Relaxed structures: Ti2N

In Ti2N, one N atom in 10 was replaced by F, S or Se. All runs used one cell of 30 atoms, in which the atoms and the lattice relaxed.

F substituting for N in Ti2N (I41/amd), 1 in 10, relaxed in r2SCAN:
{"group": "I-4", "cell": {"a": 9.268, "c": 8.815}, "sites": [["F", "2a", 0, 0, 0], ["N", "2d", 0, 0.5, 0.75], ["N", "8g", 0.0972, 0.2995, 0.4998], ["N", "8g", 0.1001, 0.8, 0.2486], ["Ti", "4e", 0, 0, 0.2441], ["Ti", "4f", 0, 0.5, 0.5178], ["Ti", "8g", 0.0942, 0.2972, 0.7336], ["Ti", "8g", 0.0998, 0.8017, 0.4813], ["Ti", "8g", 0.1011, 0.2985, 0.2671], ["Ti", "8g", 0.1036, 0.7922, 0.0176]]}

F substituting for N in Ti2N (I41/amd), 1 in 10, relaxed in PBEsol:
{"group": "I-4", "cell": {"a": 9.215, "c": 8.739}, "sites": [["F", "2a", 0, 0, 0], ["N", "2d", 0, 0.5, 0.75], ["N", "8g", 0.0975, 0.2995, 0.4997], ["N", "8g", 0.1003, 0.7998, 0.249], ["Ti", "4e", 0, 0, 0.2434], ["Ti", "4f", 0, 0.5, 0.5177], ["Ti", "8g", 0.095, 0.2976, 0.7335], ["Ti", "8g", 0.0999, 0.8013, 0.4815], ["Ti", "8g", 0.1009, 0.2985, 0.267], ["Ti", "8g", 0.1037, 0.7927, 0.0177]]}

F substituting for N in Ti2N (I41/amd), 1 in 10, relaxed in HSE06:
{"group": "I-4", "cell": {"a": 9.213, "c": 8.783}, "sites": [["F", "2a", 0, 0, 0], ["N", "2d", 0, 0.5, 0.75], ["N", "8g", 0.0967, 0.2993, 0.5], ["N", "8g", 0.1, 0.8001, 0.2486], ["Ti", "4e", 0, 0, 0.2434], ["Ti", "4f", 0, 0.5, 0.5186], ["Ti", "8g", 0.0937, 0.297, 0.7329], ["Ti", "8g", 0.0999, 0.8018, 0.4802], ["Ti", "8g", 0.1012, 0.2987, 0.2681], ["Ti", "8g", 0.1032, 0.7918, 0.0188]]}

S substituting for N in Ti2N (I41/amd), 1 in 10, relaxed in r2SCAN:
{"group": "I-4", "cell": {"a": 9.358, "c": 8.913}, "sites": [["N", "2d", 0, 0.5, 0.75], ["N", "8g", 0.0927, 0.299, 0.499], ["N", "8g", 0.1033, 0.7975, 0.2528], ["S", "2a", 0, 0, 0], ["Ti", "4e", 0, 0, 0.2521], ["Ti", "4f", 0, 0.5, 0.5206], ["Ti", "8g", 0.0969, 0.2981, 0.2681], ["Ti", "8g", 0.0974, 0.2995, 0.73], ["Ti", "8g", 0.1019, 0.8019, 0.4822], ["Ti", "8g", 0.1053, 0.7852, 0.0229]]}

S substituting for N in Ti2N (I41/amd), 1 in 10, relaxed in PBEsol:
{"group": "I-4", "cell": {"a": 9.304, "c": 8.833}, "sites": [["N", "2d", 0, 0.5, 0.75], ["N", "8g", 0.0928, 0.2988, 0.4991], ["N", "8g", 0.1033, 0.7976, 0.2529], ["S", "2a", 0, 0, 0], ["Ti", "4e", 0, 0, 0.2521], ["Ti", "4f", 0, 0.5, 0.5202], ["Ti", "8g", 0.0969, 0.2981, 0.2679], ["Ti", "8g", 0.0974, 0.2994, 0.7301], ["Ti", "8g", 0.1021, 0.8015, 0.4824], ["Ti", "8g", 0.1057, 0.7855, 0.023]]}

S substituting for N in Ti2N (I41/amd), 1 in 10, relaxed in HSE06:
{"group": "I-4", "cell": {"a": 9.298, "c": 8.876}, "sites": [["N", "2d", 0, 0.5, 0.75], ["N", "8g", 0.0926, 0.2991, 0.499], ["N", "8g", 0.1032, 0.7974, 0.2527], ["S", "2a", 0, 0, 0], ["Ti", "4e", 0, 0, 0.251], ["Ti", "4f", 0, 0.5, 0.5216], ["Ti", "8g", 0.0968, 0.298, 0.2692], ["Ti", "8g", 0.0972, 0.2993, 0.7291], ["Ti", "8g", 0.102, 0.8021, 0.4812], ["Ti", "8g", 0.1047, 0.7852, 0.0234]]}

Se substituting for N in Ti2N (I41/amd), 1 in 10, relaxed in r2SCAN:
{"group": "I-4", "cell": {"a": 9.418, "c": 8.941}, "sites": [["N", "2d", 0, 0.5, 0.75], ["N", "8g", 0.0895, 0.2984, 0.4986], ["N", "8g", 0.1051, 0.7966, 0.2536], ["Se", "2a", 0, 0, 0], ["Ti", "4e", 0, 0, 0.2617], ["Ti", "4f", 0, 0.5, 0.5209], ["Ti", "8g", 0.0952, 0.2969, 0.2676], ["Ti", "8g", 0.0963, 0.2992, 0.7293], ["Ti", "8g", 0.1027, 0.8024, 0.4826], ["Ti", "8g", 0.1081, 0.7787, 0.025]]}

Se substituting for N in Ti2N (I41/amd), 1 in 10, relaxed in PBEsol:
{"group": "I-4", "cell": {"a": 9.362, "c": 8.862}, "sites": [["N", "2d", 0, 0.5, 0.75], ["N", "8g", 0.0895, 0.2982, 0.4987], ["N", "8g", 0.1051, 0.7968, 0.2538], ["Se", "2a", 0, 0, 0], ["Ti", "4e", 0, 0, 0.2617], ["Ti", "4f", 0, 0.5, 0.5206], ["Ti", "8g", 0.0952, 0.297, 0.2674], ["Ti", "8g", 0.0962, 0.2992, 0.7294], ["Ti", "8g", 0.1031, 0.8018, 0.4827], ["Ti", "8g", 0.1084, 0.779, 0.0252]]}

Se substituting for N in Ti2N (I41/amd), 1 in 10, relaxed in HSE06:
{"group": "I-4", "cell": {"a": 9.358, "c": 8.905}, "sites": [["N", "2d", 0, 0.5, 0.75], ["N", "8g", 0.0893, 0.2985, 0.4986], ["N", "8g", 0.1053, 0.7964, 0.2535], ["Se", "2a", 0, 0, 0], ["Ti", "4e", 0, 0, 0.2605], ["Ti", "4f", 0, 0.5, 0.5219], ["Ti", "8g", 0.095, 0.2966, 0.2685], ["Ti", "8g", 0.0959, 0.2989, 0.7283], ["Ti", "8g", 0.1027, 0.8026, 0.4815], ["Ti", "8g", 0.1076, 0.7787, 0.0257]]}
